Crystal record: Nb2WIrO8 (Imm2)

This crystal was derived from Nb2RuIrO8 (Imm2; itself made from IrO2 by substitution) by replacing Ru by W.

VASP relaxed the cell in r2SCAN, with PBE PAW potentials (O, Nb_sv, W_sv, Ir), a 520 eV cutoff, Gaussian smearing of 0.1 eV. A copy was also relaxed with the machine-learned potential PET-OMat-S and MS1 (VASP).

Computing times, on virtual CPUs of a shared AMD EPYC server
Method | k-points | One run
r2SCAN (VASP) | 7×7×7 | not given
r2SCAN (GPAW) | 7×7×7 | 6.2 min on 8 CPUs
LAK (VASP) | 7×7×7 | not given
MS1 (VASP) | 7×7×7 | not given
r2SCAN+SOC (VASP) | 7×7×7 | not given
PET-OMat-S | n/a | under 1 s on 1 CPU
PBEsol+DMFT (w2dynamics) | 8×8×8 | not given
One run is the wall time to compute the 12-atom cell from scratch, at fixed geometry with those k-points, plus any analysis of its bands, orbitals and charges, which differs between methods. DMFT's k-points and times are for primitive cells, which can have fewer atoms, and one run covers its bands and all the iterations of its loop.

MS1 is a meta-GGA “made simple”, with one fitted parameter. The density of states is a broadened average over interpolated bands, and can be 20% or more from the value at the Fermi level itself.

Formation energy (eV/atom): r2SCAN gives −2.200, MS1 gives −1.982
Volume per atom (Å³): r2SCAN gives 11.46, PET-OMat-S gives 12.04, MS1 gives 11.45
Bulk modulus (GPa): PET-OMat-S gives 212
Density of states within 0.4 eV of E_F (states/eV per atom): r2SCAN gives 0.39, MS1 gives 0.37

It has no band gap in r2SCAN, and the states at the Fermi level are mainly Nb d and W d. The hybrid HSE06 in the program VASP has no result, as it failed a test of convergence. Dynamical mean-field theory (PBEsol+DMFT in w2dynamics; U = 3.1 eV and J = 0.48 eV on Nb d; a static U of 8 eV on O p) describes the paramagnet at 600 K. Such results depend on U and J, and some true Mott insulators stay metals. The paramagnet is a Fermi liquid. It has a mass enhancement of 1.0 and no large unscreened d moment.

At 0 K, PET-OMat-S finds no imaginary vibration at the zone centre.

data_Nb2WIrO8
_symmetry_space_group_name_H-M 'Imm2'
_symmetry_Int_Tables_number 44
_cell_length_a 6.868
_cell_length_b 6.92
_cell_length_c 5.786
_cell_angle_alpha 90
_cell_angle_beta 90
_cell_angle_gamma 90
loop_
_atom_site_label
_atom_site_fract_x
_atom_site_fract_y
_atom_site_fract_z
O1 0 0.2973 0.0066
O2 0.2146 0 0.7592
O3 0 0.2857 0.4989
O4 0.2032 0 0.2428
Nb1 0 0 0.988
Nb2 0.5 0 0.2264
W1 0 0.5 0.2666
Ir1 0 0 0.504